Relaxed structures: HfZr5Ga3N3

In HfZr5Ga3N3, every Ga atom was replaced by Al, Fe or In. Each began in the structure of HfZr5Ga3N3, and the atoms and the lattice relaxed within its symmetry.

HfZr5Ga3N3 (Cm), relaxed in r2SCAN+rVV10+SOC (our DFT code):
{"group": "Cm", "cell": {"a": 5.596, "b": 9.692, "c": 7.276, "beta": 104.87}, "sites": [["Ga", "2a", 0.4048, 0.5, 0.6824], ["Ga", "4b", 0.3887, 0.1612, 0.6815], ["Hf", "2a", 0.1187, 0, 0.3573], ["N", "2a", 0.2309, 0.5, 0.179], ["N", "4b", 0.224, 0.1655, 0.179], ["Zr", "2a", 0.3355, 0, 0.0026], ["Zr", "4b", 0.1217, 0.3331, 0.3639], ["Zr", "4b", 0.3315, 0.3327, 0.9977]]}

HfZr5Ga3N3 (Cm), relaxed in HSEsol (our DFT code):
{"group": "Cm", "cell": {"a": 5.556, "b": 9.622, "c": 7.247, "beta": 104.81}, "sites": [["Ga", "2a", 0.2658, 0.5, 0.3175], ["Ga", "4b", 0.2758, 0.1634, 0.3182], ["Hf", "2a", 0.0477, 0.5, 0.6428], ["N", "2a", 0.437, 0.5, 0.8213], ["N", "4b", 0.4423, 0.1656, 0.8214], ["Zr", "2a", 0.3314, 0, 0.9968], ["Zr", "4b", 0.0459, 0.1668, 0.6387], ["Zr", "4b", 0.3342, 0.3328, 0.9999]]}

HfZr5Al3N3 (Cm), relaxed in PBEsol (our DFT code):
{"group": "Cm", "cell": {"a": 5.54, "b": 9.592, "c": 7.45, "beta": 104.36}, "sites": [["Al", "2a", 0.4008, 0.5, 0.6819], ["Al", "4b", 0.3903, 0.1633, 0.6812], ["Hf", "2a", 0.1175, 0, 0.3533], ["N", "2a", 0.2304, 0.5, 0.18], ["N", "4b", 0.2248, 0.1655, 0.1801], ["Zr", "2a", 0.3366, 0, 0.0059], ["Zr", "4b", 0.1194, 0.3332, 0.3577], ["Zr", "4b", 0.3338, 0.3327, 0.0032]]}

HfZr5Al3N3 (Cm), relaxed in GAM (VASP):
{"group": "Cm", "cell": {"a": 5.543, "b": 9.599, "c": 7.51, "beta": 104.25}, "sites": [["Al", "2a", 0.2656, 0.5, 0.3184], ["Al", "4b", 0.2765, 0.1631, 0.319], ["Hf", "2a", 0.0484, 0.5, 0.6443], ["N", "2a", 0.4351, 0.5, 0.8197], ["N", "4b", 0.4423, 0.1652, 0.8195], ["Zr", "2a", 0.3313, 0, 0.9973], ["Zr", "4b", 0.0457, 0.1667, 0.6375], ["Zr", "4b", 0.3345, 0.3327, 0.0014]]}

HfZr5Al3N3 (Cm), relaxed in r2SCAN+rVV10+SOC (our DFT code):
{"group": "Cm", "cell": {"a": 5.564, "b": 9.635, "c": 7.482, "beta": 104.36}, "sites": [["Al", "2a", 0.4031, 0.5, 0.682], ["Al", "4b", 0.3893, 0.1621, 0.6813], ["Hf", "2a", 0.1175, 0, 0.3534], ["N", "2a", 0.231, 0.5, 0.1797], ["N", "4b", 0.2243, 0.1653, 0.1798], ["Zr", "2a", 0.3365, 0, 0.0055], ["Zr", "4b", 0.1202, 0.3332, 0.3596], ["Zr", "4b", 0.3331, 0.3327, 0.0016]]}

HfZr5Al3N3 (Cm), relaxed in HSE06 (our DFT code):
{"group": "Cm", "cell": {"a": 5.566, "b": 9.639, "c": 7.468, "beta": 104.39}, "sites": [["Al", "2a", 0.4001, 0.5, 0.6824], ["Al", "4b", 0.3911, 0.1638, 0.6818], ["Hf", "2a", 0.1178, 0, 0.354], ["N", "2a", 0.2297, 0.5, 0.1789], ["N", "4b", 0.2246, 0.1656, 0.179], ["Zr", "2a", 0.3363, 0, 0.0058], ["Zr", "4b", 0.1195, 0.3332, 0.3578], ["Zr", "4b", 0.3338, 0.3328, 0.0035]]}

HfZr5Al3N3 (Cm), relaxed in HSEsol (our DFT code):
{"group": "Cm", "cell": {"a": 5.531, "b": 9.579, "c": 7.431, "beta": 104.38}, "sites": [["Al", "2a", 0.2666, 0.5, 0.3178], ["Al", "4b", 0.2758, 0.1637, 0.3184], ["Hf", "2a", 0.049, 0.5, 0.6464], ["N", "2a", 0.4369, 0.5, 0.8207], ["N", "4b", 0.442, 0.1656, 0.8207], ["Zr", "2a", 0.3303, 0, 0.9939], ["Zr", "4b", 0.0473, 0.1668, 0.6424], ["Zr", "4b", 0.3328, 0.3328, 0.9964]]}

HfZr5In3N3 (Cm), relaxed in PBEsol (our DFT code):
{"group": "Cm", "cell": {"a": 5.625, "b": 9.738, "c": 7.661, "beta": 104.18}, "sites": [["Hf", "2a", 0.1149, 0, 0.3451], ["In", "2a", 0.3964, 0.5, 0.6817], ["In", "4b", 0.3923, 0.1655, 0.6806], ["N", "2a", 0.2309, 0.5, 0.1805], ["N", "4b", 0.2248, 0.1649, 0.1805], ["Zr", "2a", 0.3398, 0, 0.0137], ["Zr", "4b", 0.1163, 0.3333, 0.3486], ["Zr", "4b", 0.3366, 0.3324, 0.0126]]}

HfZr5In3N3 (Cm), relaxed in GAM (VASP):
{"group": "Cm", "cell": {"a": 5.67, "b": 9.816, "c": 7.862, "beta": 103.93}, "sites": [["Hf", "2a", 0.1147, 0, 0.3444], ["In", "2a", 0.396, 0.5, 0.6813], ["In", "4b", 0.3923, 0.1656, 0.6803], ["N", "2a", 0.2326, 0.5, 0.1814], ["N", "4b", 0.2244, 0.1642, 0.1815], ["Zr", "2a", 0.3393, 0, 0.0129], ["Zr", "4b", 0.1163, 0.3333, 0.3488], ["Zr", "4b", 0.3366, 0.3325, 0.0121]]}

HfZr5In3N3 (Cm), relaxed in r2SCAN+rVV10+SOC (our DFT code):
{"group": "Cm", "cell": {"a": 5.652, "b": 9.785, "c": 7.7, "beta": 104.17}, "sites": [["Hf", "2a", 0.1151, 0, 0.3456], ["In", "2a", 0.3971, 0.5, 0.6818], ["In", "4b", 0.392, 0.1651, 0.6806], ["N", "2a", 0.2314, 0.5, 0.1802], ["N", "4b", 0.2244, 0.1647, 0.1802], ["Zr", "2a", 0.3394, 0, 0.013], ["Zr", "4b", 0.1169, 0.3333, 0.3501], ["Zr", "4b", 0.3361, 0.3324, 0.0115]]}

HfZr5In3N3 (Cm), relaxed in HSE06 (our DFT code):
{"group": "Cm", "cell": {"a": 5.656, "b": 9.787, "c": 7.707, "beta": 104.16}, "sites": [["Hf", "2a", 0.0516, 0.5, 0.6547], ["In", "2a", 0.2705, 0.5, 0.3178], ["In", "4b", 0.2738, 0.1657, 0.3188], ["N", "2a", 0.4365, 0.5, 0.8208], ["N", "4b", 0.4422, 0.165, 0.8208], ["Zr", "2a", 0.327, 0, 0.9856], ["Zr", "4b", 0.0504, 0.1667, 0.6518], ["Zr", "4b", 0.3298, 0.3325, 0.9864]]}

HfZr5In3N3 (Cm), relaxed in HSEsol (our DFT code):
{"group": "Cm", "cell": {"a": 5.616, "b": 9.718, "c": 7.644, "beta": 104.18}, "sites": [["Hf", "2a", 0.0515, 0.5, 0.6545], ["In", "2a", 0.2704, 0.5, 0.318], ["In", "4b", 0.274, 0.1656, 0.319], ["N", "2a", 0.4364, 0.5, 0.8205], ["N", "4b", 0.4421, 0.1651, 0.8205], ["Zr", "2a", 0.3271, 0, 0.986], ["Zr", "4b", 0.0503, 0.1667, 0.6514], ["Zr", "4b", 0.33, 0.3325, 0.9869]]}

HfZr5Al3N3 (Cm), held on the lattice of HfZr5Ga3N3, relaxed in r2SCAN (our DFT code):
{"group": "Cm", "cell": {"a": 5.612, "b": 9.72, "c": 7.295, "beta": 104.87}, "sites": [["Al", "2a", 0.2615, 0.5, 0.3178], ["Al", "4b", 0.2782, 0.1611, 0.3185], ["Hf", "2a", 0.0489, 0.5, 0.6453], ["N", "2a", 0.4358, 0.5, 0.8209], ["N", "4b", 0.4426, 0.1656, 0.8208], ["Zr", "2a", 0.3302, 0, 0.9946], ["Zr", "4b", 0.0458, 0.1669, 0.6387], ["Zr", "4b", 0.3343, 0.3326, 0]]}

HfZr5Al3N3 (Cm), held on the lattice of HfZr5Ga3N3, relaxed in PBEsol (our DFT code):
{"group": "Cm", "cell": {"a": 5.566, "b": 9.637, "c": 7.256, "beta": 104.81}, "sites": [["Al", "2a", 0.2646, 0.5, 0.318], ["Al", "4b", 0.2768, 0.1627, 0.3187], ["Hf", "2a", 0.0488, 0.5, 0.6453], ["N", "2a", 0.4363, 0.5, 0.8203], ["N", "4b", 0.4421, 0.1657, 0.8203], ["Zr", "2a", 0.3303, 0, 0.9948], ["Zr", "4b", 0.0466, 0.1668, 0.6405], ["Zr", "4b", 0.3336, 0.3327, 0.9987]]}

HfZr5Al3N3 (Cm), held on the lattice of HfZr5Ga3N3, relaxed in GAM (VASP):
{"group": "Cm", "cell": {"a": 5.582, "b": 9.665, "c": 7.46, "beta": 104.44}, "sites": [["Al", "2a", 0.2651, 0.5, 0.3183], ["Al", "4b", 0.2767, 0.1628, 0.3189], ["Hf", "2a", 0.0484, 0.5, 0.6443], ["N", "2a", 0.435, 0.5, 0.8199], ["N", "4b", 0.4425, 0.1652, 0.8198], ["Zr", "2a", 0.3311, 0, 0.9969], ["Zr", "4b", 0.0456, 0.1668, 0.6375], ["Zr", "4b", 0.3346, 0.3327, 0.0014]]}

HfZr5Al3N3 (Cm), held on the lattice of HfZr5Ga3N3, relaxed in r2SCAN+rVV10+SOC (our DFT code):
{"group": "Cm", "cell": {"a": 5.596, "b": 9.692, "c": 7.277, "beta": 104.86}, "sites": [["Al", "2a", 0.2611, 0.5, 0.3179], ["Al", "4b", 0.2784, 0.1609, 0.3186], ["Hf", "2a", 0.0489, 0.5, 0.6453], ["N", "2a", 0.4357, 0.5, 0.8207], ["N", "4b", 0.4426, 0.1656, 0.8206], ["Zr", "2a", 0.3302, 0, 0.9948], ["Zr", "4b", 0.0457, 0.1669, 0.6383], ["Zr", "4b", 0.3344, 0.3326, 0.0004]]}

HfZr5Al3N3 (Cm), held on the lattice of HfZr5Ga3N3, relaxed in HSE06 (our DFT code):
{"group": "Cm", "cell": {"a": 5.593, "b": 9.685, "c": 7.302, "beta": 104.79}, "sites": [["Al", "2a", 0.4009, 0.5, 0.6824], ["Al", "4b", 0.3909, 0.1633, 0.6818], ["Hf", "2a", 0.1182, 0, 0.3553], ["N", "2a", 0.2297, 0.5, 0.1787], ["N", "4b", 0.2244, 0.1657, 0.1788], ["Zr", "2a", 0.336, 0, 0.0052], ["Zr", "4b", 0.12, 0.3332, 0.3594], ["Zr", "4b", 0.3332, 0.3328, 0.0019]]}

HfZr5Al3N3 (Cm), held on the lattice of HfZr5Ga3N3, relaxed in HSEsol (our DFT code):
{"group": "Cm", "cell": {"a": 5.556, "b": 9.622, "c": 7.247, "beta": 104.81}, "sites": [["Al", "2a", 0.2655, 0.5, 0.3178], ["Al", "4b", 0.276, 0.1632, 0.3184], ["Hf", "2a", 0.0486, 0.5, 0.645], ["N", "2a", 0.4369, 0.5, 0.821], ["N", "4b", 0.4422, 0.1657, 0.8209], ["Zr", "2a", 0.3306, 0, 0.9947], ["Zr", "4b", 0.0466, 0.1668, 0.6406], ["Zr", "4b", 0.3335, 0.3328, 0.9982]]}
